Relaxed structures: PdAl

Biaxial strain was applied to PdAl in the (001) plane. Positive strain is tensile. The atoms and the rest of the lattice relaxed, so that the only stress is the imposed one.

PdAl (Pm-3m), relaxed in r2SCAN (our DFT code):
{"group": "Pm-3m", "cell": {"a": 3.052}, "sites": [["Al", "1b", 0.5, 0.5, 0.5], ["Pd", "1a", 0, 0, 0]]}

PdAl (Pm-3m), relaxed in LDA (VASP):
{"group": "Pm-3m", "cell": {"a": 3.022}, "sites": [["Al", "1b", 0.5, 0.5, 0.5], ["Pd", "1a", 0, 0, 0]]}

PdAl (Pm-3m), relaxed in MS-PBEl (VASP):
{"group": "Pm-3m", "cell": {"a": 3.054}, "sites": [["Al", "1b", 0.5, 0.5, 0.5], ["Pd", "1a", 0, 0, 0]]}

PdAl (Pm-3m), relaxed in LAK (VASP):
{"group": "Pm-3m", "cell": {"a": 3.091}, "sites": [["Al", "1b", 0.5, 0.5, 0.5], ["Pd", "1a", 0, 0, 0]]}

PdAl (Pm-3m), relaxed in HSE06 (our DFT code):
{"group": "Pm-3m", "cell": {"a": 3.051}, "sites": [["Al", "1b", 0.5, 0.5, 0.5], ["Pd", "1a", 0, 0, 0]]}

PdAl (Pm-3m), relaxed in optB88-vdW (CP2K):
{"group": "Pm-3m", "cell": {"a": 3.085}, "sites": [["Al", "1b", 0.5, 0.5, 0.5], ["Pd", "1a", 0, 0, 0]]}

PdAl (Pm-3m), -0.8% biaxial strain in the (001) plane, relaxed in r2SCAN (our DFT code) (doubtful: the k-mesh, or the interpolation on it, may be too coarse):
{"group": "P4/mmm", "cell": {"a": 3.027, "c": 3.094}, "sites": [["Al", "1d", 0.5, 0.5, 0.5], ["Pd", "1a", 0, 0, 0]]}

PdAl (Pm-3m), -0.8% biaxial strain in the (001) plane, relaxed in PBEsol (Quantum ESPRESSO) (doubtful: the k-mesh, or the interpolation on it, may be too coarse):
{"group": "P4/mmm", "cell": {"a": 3.02, "c": 3.085}, "sites": [["Al", "1d", 0.5, 0.5, 0.5], ["Pd", "1a", 0, 0, 0]]}

PdAl (Pm-3m), -0.8% biaxial strain in the (001) plane, relaxed in LDA (VASP) (doubtful: the k-mesh, or the interpolation on it, may be too coarse):
{"group": "P4/mmm", "cell": {"a": 2.998, "c": 3.064}, "sites": [["Al", "1d", 0.5, 0.5, 0.5], ["Pd", "1a", 0, 0, 0]]}

PdAl (Pm-3m), -0.8% biaxial strain in the (001) plane, relaxed in MS-PBEl (VASP) (doubtful: the k-mesh, or the interpolation on it, may be too coarse):
{"group": "P4/mmm", "cell": {"a": 3.029, "c": 3.095}, "sites": [["Al", "1d", 0.5, 0.5, 0.5], ["Pd", "1a", 0, 0, 0]]}

PdAl (Pm-3m), -0.8% biaxial strain in the (001) plane, relaxed in LAK (VASP) (doubtful: the k-mesh, or the interpolation on it, may be too coarse):
{"group": "P4/mmm", "cell": {"a": 3.067, "c": 3.136}, "sites": [["Al", "1d", 0.5, 0.5, 0.5], ["Pd", "1a", 0, 0, 0]]}

PdAl (Pm-3m), -0.8% biaxial strain in the (001) plane, relaxed in HSE06 (our DFT code) (doubtful: the k-mesh, or the interpolation on it, may be too coarse):
{"group": "P4/mmm", "cell": {"a": 3.027, "c": 3.09}, "sites": [["Al", "1d", 0.5, 0.5, 0.5], ["Pd", "1a", 0, 0, 0]]}

PdAl (Pm-3m), -0.8% biaxial strain in the (001) plane, relaxed in optB88-vdW (CP2K) (doubtful: the k-mesh, or the interpolation on it, may be too coarse):
{"group": "P4/mmm", "cell": {"a": 3.06, "c": 3.126}, "sites": [["Al", "1d", 0.5, 0.5, 0.5], ["Pd", "1a", 0, 0, 0]]}

PdAl (Pm-3m), +0.8% biaxial strain in the (001) plane, relaxed in r2SCAN (our DFT code) (doubtful: the k-mesh, or the interpolation on it, may be too coarse):
{"group": "P4/mmm", "cell": {"a": 3.076, "c": 3.011}, "sites": [["Al", "1d", 0.5, 0.5, 0.5], ["Pd", "1a", 0, 0, 0]]}

PdAl (Pm-3m), +0.8% biaxial strain in the (001) plane, relaxed in PBEsol (Quantum ESPRESSO) (doubtful: the k-mesh, or the interpolation on it, may be too coarse):
{"group": "P4/mmm", "cell": {"a": 3.068, "c": 3.004}, "sites": [["Al", "1d", 0.5, 0.5, 0.5], ["Pd", "1a", 0, 0, 0]]}

PdAl (Pm-3m), +0.8% biaxial strain in the (001) plane, relaxed in LDA (VASP) (doubtful: the k-mesh, or the interpolation on it, may be too coarse):
{"group": "P4/mmm", "cell": {"a": 3.046, "c": 2.982}, "sites": [["Al", "1d", 0.5, 0.5, 0.5], ["Pd", "1a", 0, 0, 0]]}

PdAl (Pm-3m), +0.8% biaxial strain in the (001) plane, relaxed in MS-PBEl (VASP) (doubtful: the k-mesh, or the interpolation on it, may be too coarse):
{"group": "P4/mmm", "cell": {"a": 3.078, "c": 3.015}, "sites": [["Al", "1d", 0.5, 0.5, 0.5], ["Pd", "1a", 0, 0, 0]]}

PdAl (Pm-3m), +0.8% biaxial strain in the (001) plane, relaxed in LAK (VASP) (doubtful: the k-mesh, or the interpolation on it, may be too coarse):
{"group": "P4/mmm", "cell": {"a": 3.116, "c": 3.05}, "sites": [["Al", "1d", 0.5, 0.5, 0.5], ["Pd", "1a", 0, 0, 0]]}

PdAl (Pm-3m), +0.8% biaxial strain in the (001) plane, relaxed in HSE06 (our DFT code) (doubtful: the k-mesh, or the interpolation on it, may be too coarse):
{"group": "P4/mmm", "cell": {"a": 3.076, "c": 3.025}, "sites": [["Al", "1d", 0.5, 0.5, 0.5], ["Pd", "1a", 0, 0, 0]]}

PdAl (Pm-3m), +0.8% biaxial strain in the (001) plane, relaxed in optB88-vdW (CP2K) (doubtful: the k-mesh, or the interpolation on it, may be too coarse):
{"group": "P4/mmm", "cell": {"a": 3.109, "c": 3.045}, "sites": [["Al", "1d", 0.5, 0.5, 0.5], ["Pd", "1a", 0, 0, 0]]}

PdAl (Pm-3m), +1.6% biaxial strain in the (001) plane, relaxed in r2SCAN (our DFT code) (doubtful: the k-mesh, or the interpolation on it, may be too coarse):
{"group": "P4/mmm", "cell": {"a": 3.1, "c": 2.98}, "sites": [["Al", "1d", 0.5, 0.5, 0.5], ["Pd", "1a", 0, 0, 0]]}

PdAl (Pm-3m), +1.6% biaxial strain in the (001) plane, relaxed in PBEsol (Quantum ESPRESSO) (doubtful: the k-mesh, or the interpolation on it, may be too coarse):
{"group": "P4/mmm", "cell": {"a": 3.093, "c": 2.972}, "sites": [["Al", "1d", 0.5, 0.5, 0.5], ["Pd", "1a", 0, 0, 0]]}

PdAl (Pm-3m), +1.6% biaxial strain in the (001) plane, relaxed in LDA (VASP) (doubtful: the k-mesh, or the interpolation on it, may be too coarse):
{"group": "P4/mmm", "cell": {"a": 3.071, "c": 2.95}, "sites": [["Al", "1d", 0.5, 0.5, 0.5], ["Pd", "1a", 0, 0, 0]]}

PdAl (Pm-3m), +1.6% biaxial strain in the (001) plane, relaxed in MS-PBEl (VASP) (doubtful: the k-mesh, or the interpolation on it, may be too coarse):
{"group": "P4/mmm", "cell": {"a": 3.102, "c": 2.983}, "sites": [["Al", "1d", 0.5, 0.5, 0.5], ["Pd", "1a", 0, 0, 0]]}

PdAl (Pm-3m), +1.6% biaxial strain in the (001) plane, relaxed in LAK (VASP) (doubtful: the k-mesh, or the interpolation on it, may be too coarse):
{"group": "P4/mmm", "cell": {"a": 3.141, "c": 3.019}, "sites": [["Al", "1d", 0.5, 0.5, 0.5], ["Pd", "1a", 0, 0, 0]]}

PdAl (Pm-3m), +1.6% biaxial strain in the (001) plane, relaxed in optB88-vdW (CP2K) (doubtful: the k-mesh, or the interpolation on it, may be too coarse):
{"group": "P4/mmm", "cell": {"a": 3.134, "c": 3.011}, "sites": [["Al", "1d", 0.5, 0.5, 0.5], ["Pd", "1a", 0, 0, 0]]}

PdAl (Pm-3m), +1.6% biaxial strain in the (001) plane, other dimensions held, relaxed in r2SCAN (our DFT code):
{"group": "P4/mmm", "cell": {"a": 3.1, "c": 3.052}, "sites": [["Al", "1d", 0.5, 0.5, 0.5], ["Pd", "1a", 0, 0, 0]]}

PdAl (Pm-3m), +1.6% biaxial strain in the (001) plane, other dimensions held, relaxed in PBEsol (Quantum ESPRESSO):
{"group": "P4/mmm", "cell": {"a": 3.093, "c": 3.044}, "sites": [["Al", "1d", 0.5, 0.5, 0.5], ["Pd", "1a", 0, 0, 0]]}

PdAl (Pm-3m), +1.6% biaxial strain in the (001) plane, other dimensions held, relaxed in LDA (VASP):
{"group": "P4/mmm", "cell": {"a": 3.071, "c": 3.022}, "sites": [["Al", "1d", 0.5, 0.5, 0.5], ["Pd", "1a", 0, 0, 0]]}

PdAl (Pm-3m), +1.6% biaxial strain in the (001) plane, other dimensions held, relaxed in MS-PBEl (VASP):
{"group": "P4/mmm", "cell": {"a": 3.102, "c": 3.054}, "sites": [["Al", "1d", 0.5, 0.5, 0.5], ["Pd", "1a", 0, 0, 0]]}

PdAl (Pm-3m), +1.6% biaxial strain in the (001) plane, other dimensions held, relaxed in LAK (VASP):
{"group": "P4/mmm", "cell": {"a": 3.141, "c": 3.091}, "sites": [["Al", "1d", 0.5, 0.5, 0.5], ["Pd", "1a", 0, 0, 0]]}

PdAl (Pm-3m), +1.6% biaxial strain in the (001) plane, other dimensions held, relaxed in HSE06 (our DFT code):
{"group": "P4/mmm", "cell": {"a": 3.1, "c": 3.051}, "sites": [["Al", "1d", 0.5, 0.5, 0.5], ["Pd", "1a", 0, 0, 0]]}

PdAl (Pm-3m), +1.6% biaxial strain in the (001) plane, other dimensions held, relaxed in optB88-vdW (CP2K):
{"group": "P4/mmm", "cell": {"a": 3.134, "c": 3.085}, "sites": [["Al", "1d", 0.5, 0.5, 0.5], ["Pd", "1a", 0, 0, 0]]}
